Relaxed structures: CuI

Sheets with different numbers of (0001) layers were taken from layered CuI, stacked as in the bulk. Each sheet stands free in vacuum, and its atoms and in-plane lattice relaxed.

CuI (P3m1), relaxed in PBE+D3 (SIESTA):
{"group": "P3m1", "cell": {"a": 4.146, "c": 22.038}, "sites": [["Cu", "1a", 0, 0, 0.1144], ["Cu", "1a", 0, 0, 0.4482], ["Cu", "1a", 0, 0, 0.7813], ["Cu", "1b", "1/3", "2/3", 0.0517], ["Cu", "1b", "1/3", "2/3", 0.3856], ["Cu", "1c", "2/3", "1/3", 0.7186], ["I", "1a", 0, 0, 0.3275], ["I", "1a", 0, 0, 0.6606], ["I", "1a", 0, 0, 0.9936], ["I", "1b", "1/3", "2/3", 0.1725], ["I", "1b", "1/3", "2/3", 0.5064], ["I", "1c", "2/3", "1/3", 0.8395]]}

A sheet of CuI (P3m1), 1 layer, relaxed in PBE+D3 (SIESTA):
4
Lattice="4.1465 0 0 -2.0733 3.591 0 0 0 16.8381" pbc="T T F"
I 0 0 6.436
Cu 2.073 1.197 7.737
Cu 0 0 9.099
I 2.073 1.197 10.4

A sheet of CuI (P3m1), 2 layers, relaxed in PBE+D3 (SIESTA):
8
Lattice="4.1447 0 0 -2.0723 3.5894 0 0 0 23.9282" pbc="T T F"
I 0 0 6.295
Cu 2.072 1.196 7.594
Cu 0 0 8.963
I 2.072 1.196 10.251
I 0 0 13.674
Cu 2.072 1.196 14.963
Cu 0 0 16.331
I 2.072 1.196 17.63

A sheet of CuI (P3m1), 4 layers, relaxed in PBE+D3 (SIESTA):
16
Lattice="4.1462 0 0 -2.0731 3.5907 0 0 0 38.0659" pbc="T T F"
I 0 0 6.026
Cu 2.073 1.197 7.324
Cu 0 0 8.694
I 2.073 1.197 9.981
I 0 0 13.401
Cu 2.073 1.197 14.683
Cu 0 0 16.063
I 2.073 1.197 17.344
I 0 0 20.739
Cu 0 2.394 22.019
Cu 0 0 23.4
I 0 2.394 24.681
I 0 0 28.085
Cu 2.073 1.197 29.37
Cu 0 0 30.741
I 2.073 1.197 32.038
